Magnetic moments of NaFeTaO4 (P4322)

The starting structure is that of LiZnNbO4 (P4322), with Zn replaced by Fe, Li replaced by Na, and Nb replaced by Ta.

VASP relaxed the atoms and the lattice in PBE+U, with PBE PAW potentials (O, Na_pv, Fe_pv, Ta_pv), a 520 eV cutoff, Gaussian smearing of 0.05 eV, U = 5.3 eV on Fe d and 4×4×3 k-points along the computed cell's own vectors. r2SCAN was run once at that geometry, with no U, from the same starting spins. The spins are collinear and spin–orbit coupling is left out, so no moment has an orbital part. An atom's moment is the part within a sphere round it, so the atoms' moments needn't add up to the cell's. In a test, such moments on V to Ni lay typically 0.2 to 0.4 μB from measured ordered moments. In a test, a search of spin orders like the one below ended with antiparallel spins for three in four known antiferromagnets, and with parallel ones for seven in eight ferromagnets.

Computing times, on virtual CPUs of a shared server
Method | k-points | Work | Runs | Total CPU time
PBE+U (VASP) | 4×4×3 | 1 cell of 28 atoms, relaxed | 5 | 7.8 h
r2SCAN (VASP) | 4×4×3 | 1 cell of 28 atoms, fixed geometry | 1 | 75 min
A total includes any relaxation, mostly from another method's geometry, and further runs for band edges, spin states, other properties or references, whose cells and meshes can differ.

The PBE+U formation energy is against the pure elements, each relaxed by the same method but with no U on Fe. It includes the fitted corrections of Wang et al. (2021) that the Materials Project uses: −0.687 eV for each O and −2.256 eV for each Fe. In a test on known compounds, such values lay typically 0.05 eV per atom from measured enthalpies, and over 0.18 in one case of ten. It doesn't show whether the crystal is stable against other compounds.

The crystal is tetragonal (P4322). Its 28-atom cell in JSON:
{"lattice_angstrom": [[6.4839, 0.0, 0.0], [0.0, 6.4839, 0.0], [0.0, 0.0, 8.4747]], "species": ["O", "O", "O", "O", "O", "O", "O", "O", "O", "O", "O", "O", "O", "O", "O", "O", "Na", "Na", "Na", "Na", "Fe", "Fe", "Fe", "Fe", "Ta", "Ta", "Ta", "Ta"], "fractional": [[0.2778, 0.5269, 0.4844], [0.5269, 0.7222, 0.7344], [0.4731, 0.2778, 0.2344], [0.7222, 0.5269, 0.5156], [0.7222, 0.4731, 0.9844], [0.0275, 0.7122, 0.2219], [0.4731, 0.7222, 0.2656], [0.5269, 0.2778, 0.7656], [0.2878, 0.0275, 0.9719], [0.9725, 0.2878, 0.7219], [0.7122, 0.0275, 0.0281], [0.2878, 0.9725, 0.5281], [0.9725, 0.7122, 0.7781], [0.7122, 0.9725, 0.4719], [0.0275, 0.2878, 0.2781], [0.2778, 0.4731, 0.0156], [0.2276, 0.0, 0.25], [0.0, 0.2276, 0.0], [0.0, 0.7724, 0.5], [0.7724, 0.0, 0.75], [0.261, 0.261, 0.625], [0.261, 0.739, 0.875], [0.739, 0.739, 0.125], [0.739, 0.261, 0.375], [0.7735, 0.5, 0.75], [0.2265, 0.5, 0.25], [0.5, 0.7735, 0.5], [0.5, 0.2265, 0.0]]}

Spin moments in μB, in the same order of atoms:
PBE+U: 0.02 −0.02 −0.02 −0.02 0.02 0.01 0.02 0.02 −0.01 0.01 0.01 0.01 −0.01 −0.01 −0.01 −0.02 0.00 0.00 0.00 0.00 3.74 −3.74 3.74 −3.74 0.00 0.00 0.00 0.00
r2SCAN: 0.04 −0.04 −0.04 −0.04 0.04 0.04 0.04 0.04 −0.04 0.04 0.04 0.04 −0.04 −0.04 −0.04 −0.04 0.00 0.00 0.00 0.00 3.62 −3.62 3.62 −3.62 0.00 0.00 0.00 0.00

Property | Method and value
Net spin moment of the 28-atom cell | PBE+U gives 0.00 μB, r2SCAN gives 0.00 μB
Formation energy | PBE+U gives −2.579 eV/atom
Volume | PBE+U gives 12.72 Å³ per atom

In PBE+U the state given has antiparallel spins that cancel, and a gap at the computed k-points. Its spins started with sizes of 5 μB on Fe. The crystal was first relaxed from a start with parallel spins, and two other patterns of signs were then tried at that geometry. The lower lay 2 meV per atom of Fe below the first state, so it was relaxed in its turn and is the one given. The first had parallel spins, with a net moment of 16.00 μB for this cell. So small a difference leaves the true order open. The relaxation kept the symmetry of the atoms and their starting spins. Any distortions of under 0.02 Å were then averaged out.